Crystal record: Sr3CuMoO6 (C2/c)

Sr3CuMoO6 was modelled from Sr3CuIrO6 (C2/c) by replacing Ir by Mo.

PBEsol: plane-wave DFT (VASP), gave the structure
PET-OMat-S: machine-learned potential, relaxed for itself

Computing times, on virtual CPUs of a shared AMD EPYC server
Method | k-points | One run
PBEsol (VASP) | 5×5×5 | not given
HSE06 (VASP) | 3×3×3 | not given
PET-OMat-S | n/a | under 1 s on 1 CPU
PBEsol+DMFT (w2dynamics) | 6×6×6 | 26 min on 16 CPUs
One run is the wall time to compute the 22-atom cell from scratch, at fixed geometry with those k-points, plus any analysis of its bands, orbitals and charges, which differs between methods. DMFT's k-points and times are for primitive cells, which can have fewer atoms, and one run covers its bands and all the iterations of its loop.

PBEsol often misses the gap of magnetic compounds like this one. The spins were started parallel, and another order may lie lower.

Property | PBEsol | PET-OMat-S
Formation energy (eV/atom) | −2.342 | n/a
Spin moment per atom (μB) | 0.09 | n/a
Volume per atom (Å³) | 14.08 | 15.04
Bulk modulus (GPa) | n/a | 70

It has no band gap in PBEsol. Dynamical mean-field theory (PBEsol+DMFT in w2dynamics; U = 3.7 eV and J = 0.53 eV on Mo d; a static U of 8 eV on O p) describes the paramagnet at 600 K. Such results depend on U and J, and some true Mott insulators stay metals. The paramagnet is a bad metal, in which d electrons of Mo scatter too strongly to form quasiparticles, so it has no mass enhancement. It has unscreened d moments of up to 0.8 μB.

At 0 K, PET-OMat-S finds no imaginary vibration in a supercell of 44 atoms.

Monoclinic, C2/c (No. 15), with a = 9.609 Å, b = 9.847 Å, c = 6.552 Å, β = 92.1°
O 8f (0.064, 0.654, 0.025), 8f (0.151, 0.083, 0.420), 8f (0.258, 0.312, 0.217)
Cu 4e (0, 0.319, 1/4)
Sr 4e (0, 0.096, 3/4), 8f (0.322, 0.077, 0.106)
Mo 4d (1/4, 3/4, 0)

Sr has 8 O at 2.48 to 2.96 Å; Mo has 6 O at 1.95 to 2.03 Å.